Relaxed structures: Bi3SbSeSTe4

In a sheet of Bi3SbSeSTe4, every Sb atom was replaced by As or In. Each began in the structure of Bi3SbSeSTe4, and the atoms and the in-plane lattice relaxed within its symmetry.

A sheet of Bi3AsSeSTe4, unstable to distortion according to a learned potential, relaxed in PBEsol (VASP):
10
Lattice="0 4.1397 0 -7.2212 0 0 0 0 20.3407" pbc="T T F"
Te -0.987 2.07 6.516
S -5.024 0 6.931
As -5.987 2.07 8.099
Bi -2.56 0 8.165
Te -7.134 0 9.913
Se -3.63 2.07 10.07
Bi -4.758 0 12.017
Bi -1.24 2.07 11.989
Te -6.025 2.07 13.789
Te -2.371 0 13.871

A sheet of Bi3InSeSTe4, relaxed in PBEsol (VASP):
10
Lattice="0 4.1923 0 -7.2841 0 0 0 0 20.4759" pbc="T T F"
Te -1.123 2.096 6.557
S -4.929 0 6.975
Bi -2.526 0 8.229
In -5.956 2.096 8.152
Te -7.218 0 10.059
Se -3.742 2.096 10.116
Bi -4.815 0 12.064
Bi -1.245 2.096 12.111
Te -6.086 2.096 13.839
Te -2.422 0 13.929

A sheet of Bi3AsSeSTe4, held on the lattice of Bi3SbSeSTe4, relaxed in PBEsol (VASP):
10
Lattice="0 4.2085 0 -7.3085 0 0 0 0 20.4389" pbc="T T F"
Te -1.002 2.104 6.598
S -5.092 0 7.017
Bi -2.604 0 8.216
As -6.07 2.104 8.157
Te -7.228 0 9.945
Se -3.66 2.104 10.103
Bi -4.813 0 12.017
Bi -1.25 2.104 11.997
Te -2.393 0 13.849
Te -6.084 2.104 13.765
